Crystal record: Rb5AgC2O6F2 (Pm)

Rb5AgC2O6F2 was derived from Tl3CO3F (P21/m) by replacing 83.3% of the Tl by Rb in an ordered pattern, then replacing Tl by Ag.

Method
Structure relaxed by r2SCAN in a DFT program. Relaxed separately: the hybrid HSE06 and PBEsol.

Computing times, on virtual CPUs of a shared Intel Xeon server
Method | k-points | One run
r2SCAN | 4×4×4 | 3.3 min on 1 CPU
PBEsol | 4×4×4 | 1.7 min on 1 CPU
HSE06 | 3×3×3 | 2 min on 2 CPUs
HISS+SOC | 3×3×3 | 3.8 min on 12 CPUs
One run is the wall time to compute the 16-atom cell from scratch, at fixed geometry with those k-points, plus any analysis of its bands, orbitals and charges, which differs between methods. Semilocal runs correct the energies, forces and stresses of HSE06 and HISS+SOC for a coarse k-mesh, and a single run's time leaves them out.

A machine-learned potential finds that this structure, once disturbed, distorts and gains at least 12 meV per atom. The formation energy's elemental references include diamond-cubic C. The HSE06 k-mesh is coarse, which can put its gap about 0.05 eV off.

Structure
The crystal is monoclinic (Pm). Its primitive cell in fractional coordinates:
a, b, c = 7.476, 5.868, 7.632 Å; α, β, γ = 90°, 119.97°, 90°
C 0.6852 0.75 0.3384
C 0.3135 0.25 0.6783
O 0.5115 0.75 0.1702
O 0.4741 0.25 0.8615
O 0.6886 0.75 0.5103
O 0.3371 0.25 0.5236
O 0.8573 0.75 0.3358
O 0.1317 0.25 0.6587
F 0.0149 0.4906 0.0026
F 0.0149 0.0094 0.0026
Rb 0.1291 0.75 0.7791
Rb 0.8846 0.25 0.2268
Rb 0.2458 0.75 0.3344
Rb 0.7561 0.25 0.6475
Rb 0.6743 0.75 0.897
Ag 0.2814 0.25 0.0333

Stability
At 0 K, r2SCAN finds it unstable, with imaginary vibration at the zone centre (down to 81i cm⁻¹).

Properties
Property | Method and value
Band gap (eV) | r2SCAN gives 2.75, HSE06 gives 3.80, PBEsol gives 2.25
Formation energy (eV/atom) | r2SCAN gives −1.902, HSE06 gives −1.795, PBEsol gives −1.771
Volume per atom (Å³) | r2SCAN gives 18.13, HSE06 gives 19.15, PBEsol gives 18.17
Harmonic-mean electron mass (m_e) | r2SCAN gives 0.752, HSE06 gives 0.718, PBEsol gives 0.691

In r2SCAN the gap is direct; the valence edge is mainly O p. The hybrid HISS+SOC in a DFT program disagrees on the band gap, giving 4.80 eV.